Relaxed structures: LuFe2

In LuFe2, every Lu atom was replaced by Sc or Hf. Each began in the structure of LuFe2, and the atoms and the lattice relaxed within its symmetry.

HfFe2 (Fd-3m), held on the lattice of LuFe2, spin-polarized, relaxed in PBEsol (VASP):
{"group": "Fd-3m", "origin": 2, "cell": {"a": 7.009}, "sites": [["Fe", "16c", 0, 0, 0], ["Hf", "8b", 0.125, 0.125, 0.625]]}
